Relaxed structures: Li2AgSb

In Li2AgSb, every Ag atom was replaced by Cu or Au. Each began in the structure of Li2AgSb, and the atoms and the lattice relaxed within its symmetry.

Li2AgSb (F-43m), unstable to distortion according to a learned potential, relaxed in r2SCAN+D4 (VASP):
{"group": "F-43m", "cell": {"a": 6.573}, "sites": [["Ag", "4d", 0.25, 0.25, 0.75], ["Li", "4b", 0, 0, 0.5], ["Li", "4c", 0.25, 0.25, 0.25], ["Sb", "4a", 0, 0, 0]]}

Li2CuSb (F-43m), relaxed in r2SCAN (VASP):
{"group": "F-43m", "cell": {"a": 6.3}, "sites": [["Cu", "4d", 0.25, 0.25, 0.75], ["Li", "4b", 0, 0, 0.5], ["Li", "4c", 0.25, 0.25, 0.25], ["Sb", "4a", 0, 0, 0]]}

Li2CuSb (F-43m), relaxed in r2SCAN+D4 (VASP):
{"group": "F-43m", "cell": {"a": 6.269}, "sites": [["Cu", "4d", 0.25, 0.25, 0.75], ["Li", "4b", 0, 0, 0.5], ["Li", "4c", 0.25, 0.25, 0.25], ["Sb", "4a", 0, 0, 0]]}

Li2AuSb (F-43m), unstable to distortion according to a learned potential, relaxed in r2SCAN+D4 (VASP):
{"group": "F-43m", "cell": {"a": 6.518}, "sites": [["Au", "4d", 0.25, 0.25, 0.75], ["Li", "4b", 0, 0, 0.5], ["Li", "4c", 0.25, 0.25, 0.25], ["Sb", "4a", 0, 0, 0]]}

Li2AuSb (F-43m), held on the lattice of Li2AgSb, relaxed in r2SCAN (VASP):
{"group": "F-43m", "cell": {"a": 6.601}, "sites": [["Au", "4d", 0.25, 0.25, 0.75], ["Li", "4b", 0, 0, 0.5], ["Li", "4c", 0.25, 0.25, 0.25], ["Sb", "4a", 0, 0, 0]]}

Li2AuSb (F-43m), held on the lattice of Li2AgSb, relaxed in r2SCAN+D4 (VASP):
{"group": "F-43m", "cell": {"a": 6.573}, "sites": [["Au", "4d", 0.25, 0.25, 0.75], ["Li", "4b", 0, 0, 0.5], ["Li", "4c", 0.25, 0.25, 0.25], ["Sb", "4a", 0, 0, 0]]}
